Relaxed structures: TaIr7

One point defect at a time was put into TaIr7: Ta vacancy; Ta-on-Ir antisite (next to 10 Ir and 2 Ta); H interstitial. The perfect cell has 32 atoms. Its lattice was held, and the atoms relaxed.

TaIr7 (Fm-3m), relaxed in r2SCAN+SOC:
{"group": "Fm-3m", "cell": {"a": 7.745}, "sites": [["Ir", "4b", 0, 0, 0.5], ["Ir", "24d", 0, 0.25, 0.25], ["Ta", "4a", 0, 0, 0]]}

A neutral Ta vacancy in TaIr7 (Fm-3m), 32-atom cell, relaxed in r2SCAN:
{"group": "Pm-3m", "cell": {"a": 7.744}, "sites": [["Ir", "1b", 0.5, 0.5, 0.5], ["Ir", "3d", 0, 0, 0.5], ["Ir", "12i", 0, 0.2489, 0.2489], ["Ir", "12j", 0.2503, 0.2503, 0.5], ["Ta", "3c", 0, 0.5, 0.5]]}

A neutral Ta vacancy in TaIr7 (Fm-3m), 32-atom cell, relaxed in PBEsol:
{"group": "Pm-3m", "cell": {"a": 7.714}, "sites": [["Ir", "1b", 0.5, 0.5, 0.5], ["Ir", "3d", 0, 0, 0.5], ["Ir", "12i", 0, 0.2485, 0.2485], ["Ir", "12j", 0.2502, 0.2502, 0.5], ["Ta", "3c", 0, 0.5, 0.5]]}

A neutral Ta vacancy in TaIr7 (Fm-3m), 32-atom cell, relaxed in r2SCAN+SOC:
{"group": "Pm-3m", "cell": {"a": 7.745}, "sites": [["Ir", "1b", 0.5, 0.5, 0.5], ["Ir", "3d", 0, 0, 0.5], ["Ir", "12i", 0, 0.2487, 0.2487], ["Ir", "12j", 0.2503, 0.2503, 0.5], ["Ta", "3c", 0, 0.5, 0.5]]}

A neutral Ta-on-Ir antisite (next to 10 Ir and 2 Ta) in TaIr7 (Fm-3m), 32-atom cell, relaxed in r2SCAN:
{"group": "Cmmm", "cell": {"a": 10.952, "b": 10.952, "c": 7.744}, "sites": [["Ir", "2b", 0, 0.5, 0], ["Ir", "2c", 0, 0.5, 0.5], ["Ir", "2d", 0, 0, 0.5], ["Ir", "4e", 0.25, 0.25, 0], ["Ir", "4f", 0.25, 0.25, 0.5], ["Ir", "4g", 0.2488, 0, 0], ["Ir", "4j", 0, 0.25, 0.5], ["Ir", "16r", 0.124, 0.1272, 0.2476], ["Ir", "16r", 0.1257, 0.3756, 0.2514], ["Ta", "2a", 0, 0, 0], ["Ta", "4h", 0.2486, 0, 0.5], ["Ta", "4i", 0, 0.2594, 0]]}

A neutral Ta-on-Ir antisite (next to 10 Ir and 2 Ta) in TaIr7 (Fm-3m), 32-atom cell, relaxed in PBEsol:
{"group": "Cmmm", "cell": {"a": 10.91, "b": 10.91, "c": 7.714}, "sites": [["Ir", "2b", 0, 0.5, 0], ["Ir", "2c", 0, 0.5, 0.5], ["Ir", "2d", 0, 0, 0.5], ["Ir", "4e", 0.25, 0.25, 0], ["Ir", "4f", 0.25, 0.25, 0.5], ["Ir", "4g", 0.2492, 0, 0], ["Ir", "4j", 0, 0.25, 0.5], ["Ir", "16r", 0.1242, 0.127, 0.2479], ["Ir", "16r", 0.1257, 0.3756, 0.2513], ["Ta", "2a", 0, 0, 0], ["Ta", "4h", 0.2488, 0, 0.5], ["Ta", "4i", 0, 0.2585, 0]]}

A neutral Ta-on-Ir antisite (next to 10 Ir and 2 Ta) in TaIr7 (Fm-3m), 32-atom cell, relaxed in r2SCAN+SOC:
{"group": "Cmmm", "cell": {"a": 10.953, "b": 10.953, "c": 7.745}, "sites": [["Ir", "2b", 0, 0.5, 0], ["Ir", "2c", 0, 0.5, 0.5], ["Ir", "2d", 0, 0, 0.5], ["Ir", "4e", 0.25, 0.25, 0], ["Ir", "4f", 0.25, 0.25, 0.5], ["Ir", "4g", 0.2486, 0, 0], ["Ir", "4j", 0, 0.2501, 0.5], ["Ir", "16r", 0.124, 0.1272, 0.2478], ["Ir", "16r", 0.1258, 0.3756, 0.2513], ["Ta", "2a", 0, 0, 0], ["Ta", "4h", 0.2487, 0, 0.5], ["Ta", "4i", 0, 0.2593, 0]]}

A neutral H interstitial in TaIr7 (Fm-3m), 32-atom cell, relaxed in r2SCAN:
{"group": "P-43m", "cell": {"a": 7.744}, "sites": [["H", "1a", 0, 0, 0], ["Ir", "4e", 0.2514, 0.2514, 0.7486], ["Ir", "6f", 0, 0, 0.254], ["Ir", "6g", 0.25, 0.5, 0.5], ["Ir", "12h", 0, 0.2502, 0.5], ["Ta", "4e", 0.2507, 0.2507, 0.2507]]}

A neutral H interstitial in TaIr7 (Fm-3m), 32-atom cell, relaxed in PBEsol:
{"group": "P-43m", "cell": {"a": 7.714}, "sites": [["H", "1a", 0, 0, 0], ["Ir", "4e", 0.2512, 0.2512, 0.7488], ["Ir", "6f", 0, 0, 0.2543], ["Ir", "6g", 0.25, 0.5, 0.5], ["Ir", "12h", 0, 0.2503, 0.5], ["Ta", "4e", 0.2507, 0.2507, 0.2507]]}

A neutral H interstitial in TaIr7 (Fm-3m), 32-atom cell, relaxed in r2SCAN+SOC:
{"group": "P-43m", "cell": {"a": 7.745}, "sites": [["H", "1a", 0, 0, 0], ["Ir", "4e", 0.2513, 0.2513, 0.7487], ["Ir", "6f", 0, 0, 0.2541], ["Ir", "6g", 0.25, 0.5, 0.5], ["Ir", "12h", 0, 0.2502, 0.5], ["Ta", "4e", 0.2507, 0.2507, 0.2507]]}
